Relaxed structures: Nb3Pt

In Nb3Pt, one Pt atom in 8 was replaced by V or Cr. All runs used one cell of 32 atoms, in which the atoms and the lattice relaxed.

V substituting for Pt in Nb3Pt (Pm-3n), 1 in 8, relaxed in r2SCAN:
{"group": "Im-3", "cell": {"a": 10.341}, "sites": [["Nb", "24g", 0, 0.1249, 0.2464], ["Nb", "24g", 0, 0.3757, 0.2518], ["Pt", "6b", 0, 0, 0.5], ["Pt", "8c", 0.25, 0.25, 0.25], ["V", "2a", 0, 0, 0]]}

V substituting for Pt in Nb3Pt (Pm-3n), 1 in 8, relaxed in PBEsol:
{"group": "Im-3", "cell": {"a": 10.262}, "sites": [["Nb", "24g", 0, 0.1248, 0.2468], ["Nb", "24g", 0, 0.3755, 0.2516], ["Pt", "6b", 0, 0, 0.5], ["Pt", "8c", 0.25, 0.25, 0.25], ["V", "2a", 0, 0, 0]]}

V substituting for Pt in Nb3Pt (Pm-3n), 1 in 8, relaxed in r2SCAN+rVV10:
{"group": "Im-3", "cell": {"a": 10.314}, "sites": [["Nb", "24g", 0, 0.1249, 0.2465], ["Nb", "24g", 0, 0.3756, 0.2517], ["Pt", "6b", 0, 0, 0.5], ["Pt", "8c", 0.25, 0.25, 0.25], ["V", "2a", 0, 0, 0]]}

Cr substituting for Pt in Nb3Pt (Pm-3n), 1 in 8, relaxed in r2SCAN:
{"group": "Im-3", "cell": {"a": 10.329}, "sites": [["Cr", "2a", 0, 0, 0], ["Nb", "24g", 0, 0.1244, 0.2452], ["Nb", "24g", 0, 0.3754, 0.2517], ["Pt", "6b", 0, 0, 0.5], ["Pt", "8c", 0.25, 0.25, 0.25]]}

Cr substituting for Pt in Nb3Pt (Pm-3n), 1 in 8, relaxed in PBEsol:
{"group": "Im-3", "cell": {"a": 10.251}, "sites": [["Cr", "2a", 0, 0, 0], ["Nb", "24g", 0, 0.1242, 0.2456], ["Nb", "24g", 0, 0.3753, 0.2515], ["Pt", "6b", 0, 0, 0.5], ["Pt", "8c", 0.25, 0.25, 0.25]]}

Cr substituting for Pt in Nb3Pt (Pm-3n), 1 in 8, relaxed in r2SCAN+rVV10:
{"group": "Im-3", "cell": {"a": 10.302}, "sites": [["Cr", "2a", 0, 0, 0], ["Nb", "24g", 0, 0.1244, 0.2453], ["Nb", "24g", 0, 0.3754, 0.2517], ["Pt", "6b", 0, 0, 0.5], ["Pt", "8c", 0.25, 0.25, 0.25]]}
